Relaxed structures: Cd4Hg2SeS5

In Cd4Hg2SeS5, every Hg atom was replaced by Mg, Zn or Pb. Each began in the structure of Cd4Hg2SeS5, and the atoms and the lattice relaxed within its symmetry.

Cd4Pb2SeS5 (P3m1), held on the lattice of Cd4Hg2SeS5, relaxed in PBEsol:
{"group": "P3m1", "cell": {"a": 4.161, "c": 20.374}, "sites": [["Cd", "1a", 0, 0, 0.9979], ["Cd", "1b", "1/3", "2/3", 0.1621], ["Cd", "1c", "2/3", "1/3", 0.308], ["Cd", "1c", "2/3", "1/3", 0.8511], ["Pb", "1a", 0, 0, 0.4888], ["Pb", "1b", "1/3", "2/3", 0.6862], ["S", "1a", 0, 0, 0.6243], ["S", "1b", "1/3", "2/3", 0.2829], ["S", "1b", "1/3", "2/3", 0.8237], ["S", "1c", "2/3", "1/3", 0.429], ["S", "1c", "2/3", "1/3", 0.9722], ["Se", "1a", 0, 0, 0.1239]]}
